Relaxed structures: Ga5AlSn

In Ga5AlSn, one Sn atom in 4 was replaced by Cd, In or Pb. All runs used one cell of 28 atoms, in which the atoms and the lattice relaxed.

Ga5AlSn (P4/mmm), relaxed in r2SCAN:
{"group": "P4/mmm", "cell": {"a": 4.066, "c": 8.324}, "sites": [["Al", "1c", 0.5, 0.5, 0], ["Ga", "1a", 0, 0, 0], ["Ga", "4i", 0, 0.5, 0.2414], ["Sn", "1b", 0, 0, 0.5]]}

Ga5AlSn (P4/mmm), relaxed in PBEsol:
{"group": "P4/mmm", "cell": {"a": 4.052, "c": 8.347}, "sites": [["Al", "1c", 0.5, 0.5, 0], ["Ga", "1a", 0, 0, 0], ["Ga", "4i", 0, 0.5, 0.2421], ["Sn", "1b", 0, 0, 0.5]]}

Cd substituting for Sn in Ga5AlSn (P4/mmm), 1 in 4, relaxed in r2SCAN:
{"group": "I4/mmm", "cell": {"a": 8.105, "c": 16.653}, "sites": [["Al", "8f", 0.25, 0.25, 0.25], ["Cd", "2a", 0, 0, 0], ["Ga", "4d", 0, 0.5, 0.25], ["Ga", "4e", 0, 0, 0.2519], ["Ga", "16n", 0, 0.2468, 0.1287], ["Ga", "16n", 0, 0.2511, 0.3712], ["Sn", "2b", 0, 0, 0.5], ["Sn", "4c", 0, 0.5, 0]]}

Cd substituting for Sn in Ga5AlSn (P4/mmm), 1 in 4, relaxed in PBEsol:
{"group": "I4/mmm", "cell": {"a": 8.108, "c": 16.56}, "sites": [["Al", "8f", 0.25, 0.25, 0.25], ["Cd", "2a", 0, 0, 0], ["Ga", "4d", 0, 0.5, 0.25], ["Ga", "4e", 0, 0, 0.2515], ["Ga", "16n", 0, 0.2464, 0.1273], ["Ga", "16n", 0, 0.2512, 0.3717], ["Sn", "2b", 0, 0, 0.5], ["Sn", "4c", 0, 0.5, 0]]}

In substituting for Sn in Ga5AlSn (P4/mmm), 1 in 4, relaxed in r2SCAN:
{"group": "I4/mmm", "cell": {"a": 8.079, "c": 16.806}, "sites": [["Al", "8f", 0.25, 0.25, 0.25], ["Ga", "4d", 0, 0.5, 0.25], ["Ga", "4e", 0, 0, 0.2501], ["Ga", "16n", 0, 0.2493, 0.1295], ["Ga", "16n", 0, 0.2501, 0.3706], ["In", "2a", 0, 0, 0], ["Sn", "2b", 0, 0, 0.5], ["Sn", "4c", 0, 0.5, 0]]}

In substituting for Sn in Ga5AlSn (P4/mmm), 1 in 4, relaxed in PBEsol:
{"group": "I4/mmm", "cell": {"a": 8.092, "c": 16.717}, "sites": [["Al", "8f", 0.25, 0.25, 0.25], ["Ga", "4d", 0, 0.5, 0.25], ["Ga", "4e", 0, 0, 0.2496], ["Ga", "16n", 0, 0.2493, 0.1286], ["Ga", "16n", 0, 0.2501, 0.3714], ["In", "2a", 0, 0, 0], ["Sn", "2b", 0, 0, 0.5], ["Sn", "4c", 0, 0.5, 0]]}

Pb substituting for Sn in Ga5AlSn (P4/mmm), 1 in 4, relaxed in r2SCAN:
{"group": "I4/mmm", "cell": {"a": 8.119, "c": 16.898}, "sites": [["Al", "8f", 0.25, 0.25, 0.25], ["Ga", "4d", 0, 0.5, 0.25], ["Ga", "4e", 0, 0, 0.2523], ["Ga", "16n", 0, 0.2496, 0.3713], ["Ga", "16n", 0, 0.2523, 0.1334], ["Pb", "2a", 0, 0, 0], ["Sn", "2b", 0, 0, 0.5], ["Sn", "4c", 0, 0.5, 0]]}

Pb substituting for Sn in Ga5AlSn (P4/mmm), 1 in 4, relaxed in PBEsol:
{"group": "I4/mmm", "cell": {"a": 8.102, "c": 16.856}, "sites": [["Al", "8f", 0.25, 0.25, 0.25], ["Ga", "4d", 0, 0.5, 0.25], ["Ga", "4e", 0, 0, 0.2518], ["Ga", "16n", 0, 0.2496, 0.3716], ["Ga", "16n", 0, 0.2523, 0.1323], ["Pb", "2a", 0, 0, 0], ["Sn", "2b", 0, 0, 0.5], ["Sn", "4c", 0, 0.5, 0]]}
